Relaxed structures: Ge3Si13

Biaxial strain was applied to Ge3Si13 in the (001) plane. Positive strain is tensile. Indices refer to the conventional cell of the ordered crystal (Cm). On the cubic axes of the simpler crystal in which Si and Ge aren't told apart, (001) is of the type {311}. The atoms and the rest of the lattice relaxed, so that the only stress is the imposed one.

Ge3Si13 (Cm), relaxed in PBE (GPAW):
{"group": "Cm", "cell": {"a": 12.951, "b": 3.909, "c": 13.531, "beta": 100.04}, "sites": [["Ge", "2a", 0.1837, 0, 0.5307], ["Ge", "2a", 0.1879, 0, 0.0313], ["Ge", "2a", 0.3781, 0, 0.563], ["Si", "2a", 0.1222, 0.5, 0.4334], ["Si", "2a", 0.1236, 0.5, 0.935], ["Si", "2a", 0.1243, 0, 0.1896], ["Si", "2a", 0.125, 0, 0.6912], ["Si", "2a", 0.1873, 0.5, 0.2806], ["Si", "2a", 0.1883, 0.5, 0.7819], ["Si", "2a", 0.3737, 0.5, 0.3106], ["Si", "2a", 0.3747, 0.5, 0.8143], ["Si", "2a", 0.3787, 0, 0.063], ["Si", "2a", 0.437, 0, 0.4019], ["Si", "2a", 0.4376, 0, 0.9063], ["Si", "2a", 0.4381, 0.5, 0.1562], ["Si", "2a", 0.4397, 0.5, 0.6608]]}

Ge3Si13 (Cm), -1.6% biaxial strain in the (001) plane, relaxed in PBE (GPAW):
{"group": "Cm", "cell": {"a": 12.744, "b": 3.847, "c": 13.64, "beta": 99.46}, "sites": [["Ge", "2a", 0.1834, 0, 0.531], ["Ge", "2a", 0.1876, 0, 0.0316], ["Ge", "2a", 0.3785, 0, 0.5627], ["Si", "2a", 0.1227, 0.5, 0.4333], ["Si", "2a", 0.1239, 0.5, 0.9347], ["Si", "2a", 0.1246, 0, 0.1893], ["Si", "2a", 0.1253, 0, 0.6908], ["Si", "2a", 0.187, 0.5, 0.2808], ["Si", "2a", 0.188, 0.5, 0.7821], ["Si", "2a", 0.3741, 0.5, 0.3104], ["Si", "2a", 0.375, 0.5, 0.8141], ["Si", "2a", 0.379, 0, 0.0628], ["Si", "2a", 0.4366, 0, 0.4023], ["Si", "2a", 0.4372, 0, 0.9066], ["Si", "2a", 0.4377, 0.5, 0.1564], ["Si", "2a", 0.4393, 0.5, 0.661]]}

Ge3Si13 (Cm), -0.8% biaxial strain in the (001) plane, relaxed in PBE (GPAW):
{"group": "Cm", "cell": {"a": 12.847, "b": 3.878, "c": 13.584, "beta": 99.74}, "sites": [["Ge", "2a", 0.1836, 0, 0.5309], ["Ge", "2a", 0.1878, 0, 0.0314], ["Ge", "2a", 0.3783, 0, 0.5628], ["Si", "2a", 0.1225, 0.5, 0.4334], ["Si", "2a", 0.1237, 0.5, 0.9349], ["Si", "2a", 0.1244, 0, 0.1895], ["Si", "2a", 0.1252, 0, 0.691], ["Si", "2a", 0.1872, 0.5, 0.2807], ["Si", "2a", 0.1882, 0.5, 0.782], ["Si", "2a", 0.3739, 0.5, 0.3105], ["Si", "2a", 0.3749, 0.5, 0.8142], ["Si", "2a", 0.3788, 0, 0.0629], ["Si", "2a", 0.4368, 0, 0.4021], ["Si", "2a", 0.4374, 0, 0.9065], ["Si", "2a", 0.4379, 0.5, 0.1563], ["Si", "2a", 0.4395, 0.5, 0.6609]]}

Ge3Si13 (Cm), +0.8% biaxial strain in the (001) plane, relaxed in PBE (GPAW):
{"group": "Cm", "cell": {"a": 13.055, "b": 3.94, "c": 13.48, "beta": 100.33}, "sites": [["Ge", "2a", 0.1839, 0, 0.5305], ["Ge", "2a", 0.1881, 0, 0.0312], ["Ge", "2a", 0.378, 0, 0.5632], ["Si", "2a", 0.122, 0.5, 0.4335], ["Si", "2a", 0.1234, 0.5, 0.9351], ["Si", "2a", 0.1241, 0, 0.1898], ["Si", "2a", 0.1248, 0, 0.6914], ["Si", "2a", 0.1874, 0.5, 0.2805], ["Si", "2a", 0.1884, 0.5, 0.7818], ["Si", "2a", 0.3736, 0.5, 0.3107], ["Si", "2a", 0.3746, 0.5, 0.8144], ["Si", "2a", 0.3785, 0, 0.0631], ["Si", "2a", 0.4371, 0, 0.4018], ["Si", "2a", 0.4378, 0, 0.9062], ["Si", "2a", 0.4383, 0.5, 0.1562], ["Si", "2a", 0.4399, 0.5, 0.6608]]}

Ge3Si13 (Cm), +1.6% biaxial strain in the (001) plane, relaxed in PBE (GPAW):
{"group": "Cm", "cell": {"a": 13.158, "b": 3.972, "c": 13.431, "beta": 100.64}, "sites": [["Ge", "2a", 0.184, 0, 0.5304], ["Ge", "2a", 0.1882, 0, 0.031], ["Ge", "2a", 0.3778, 0, 0.5633], ["Si", "2a", 0.1218, 0.5, 0.4335], ["Si", "2a", 0.1233, 0.5, 0.9351], ["Si", "2a", 0.124, 0, 0.1899], ["Si", "2a", 0.1247, 0, 0.6915], ["Si", "2a", 0.1876, 0.5, 0.2804], ["Si", "2a", 0.1886, 0.5, 0.7818], ["Si", "2a", 0.3734, 0.5, 0.3108], ["Si", "2a", 0.3745, 0.5, 0.8145], ["Si", "2a", 0.3784, 0, 0.0632], ["Si", "2a", 0.4372, 0, 0.4016], ["Si", "2a", 0.4379, 0, 0.9061], ["Si", "2a", 0.4385, 0.5, 0.1561], ["Si", "2a", 0.4401, 0.5, 0.6607]]}

Ge3Si13 (Cm), +1.6% biaxial strain in the (001) plane, other dimensions held, relaxed in PBE (GPAW):
{"group": "Cm", "cell": {"a": 13.158, "b": 3.972, "c": 13.538, "beta": 100.19}, "sites": [["Ge", "2a", 0.1839, 0, 0.5304], ["Ge", "2a", 0.1881, 0, 0.031], ["Ge", "2a", 0.3779, 0, 0.5633], ["Si", "2a", 0.1219, 0.5, 0.4335], ["Si", "2a", 0.1234, 0.5, 0.9351], ["Si", "2a", 0.1241, 0, 0.1899], ["Si", "2a", 0.1248, 0, 0.6914], ["Si", "2a", 0.1875, 0.5, 0.2804], ["Si", "2a", 0.1885, 0.5, 0.7818], ["Si", "2a", 0.3735, 0.5, 0.3107], ["Si", "2a", 0.3745, 0.5, 0.8145], ["Si", "2a", 0.3785, 0, 0.0632], ["Si", "2a", 0.4372, 0, 0.4017], ["Si", "2a", 0.4378, 0, 0.9061], ["Si", "2a", 0.4384, 0.5, 0.1561], ["Si", "2a", 0.44, 0.5, 0.6607]]}
